Tetragonal Sr4Ag6AlGaSn8 from first principles

Sr4Ag6AlGaSn8 was modelled from Sr2Ag3AlSn4 (P-4m2) by replacing 50% of the Al by Ga in an ordered pattern.

Method
We optimised the atoms and lattice with plane-wave r2SCAN in VASP, keeping the symmetry. For comparison we relaxed it with PBEsol (VASP) and the machine-learned potential PET-OMat-S.

Computing times, on virtual CPUs of a shared Intel Xeon server
Method | k-points | One run
r2SCAN (VASP) | 5×5×5 | not given
r2SCAN (GPAW) | 5×5×5 | 81 min on 8 CPUs
PBEsol (VASP) | 5×5×5 | not given
OFR2 (VASP) | 5×5×5 | not given
PET-OMat-S | n/a | under 1 s on 1 CPU
One run is the wall time to compute the 20-atom cell from scratch, at fixed geometry with those k-points, plus any analysis of its bands, orbitals and charges, which differs between methods.

A machine-learned potential finds that this structure, once disturbed, distorts and gains at least 5 meV per atom. The density of states is a broadened average over interpolated bands, and can be 20% or more from the value at the Fermi level itself.

Structure
The crystal is tetragonal (I-42m). Its primitive cell in POSCAR format:
Sr4Ag6AlGaSn8
1.0
-4.5528 4.5528 0
-4.5528 -4.5528 0
4.5528 0 12.2179
Ga Al Sr Ag Sn
1 1 4 6 8
Direct
0 0.5 0
0.5 0 0
0.3738 0.8738 0.2493
0.8755 0.3755 0.2493
0.1245 0.1262 0.7507
0.6262 0.6245 0.7507
0 0 0
0.5 0.5 0
0.5723 0.0723 0.6433
0.0711 0.5711 0.6433
0.9289 0.9277 0.3567
0.4277 0.4289 0.3567
0.2503 0.7503 0.5006
0.7497 0.2497 0.4994
0.25 0.25 0.5
0.75 0.75 0.5
0.6822 0.1822 0.8653
0.1832 0.6832 0.8653
0.8168 0.8178 0.1347
0.3178 0.3168 0.1347

Properties
Method | Formation energy (eV/atom) | Volume per atom (Å³) | Density of states within 0.4 eV of E_F (states/eV per atom)
r2SCAN | −0.390 | 25.33 | 0.25
PBEsol | −0.409 | 24.58 | 0.27
PET-OMat-S | −0.373 | 26.09 | n/a

It has no band gap in r2SCAN. With 7×7×7 k-points in place of 5×5×5, r2SCAN gives a density of states within 0.4 eV of E_F of 0.29 states/eV per atom.

Stability
At 0 K, PET-OMat-S finds it unstable, with imaginary vibration at the zone centre (down to 27i cm⁻¹).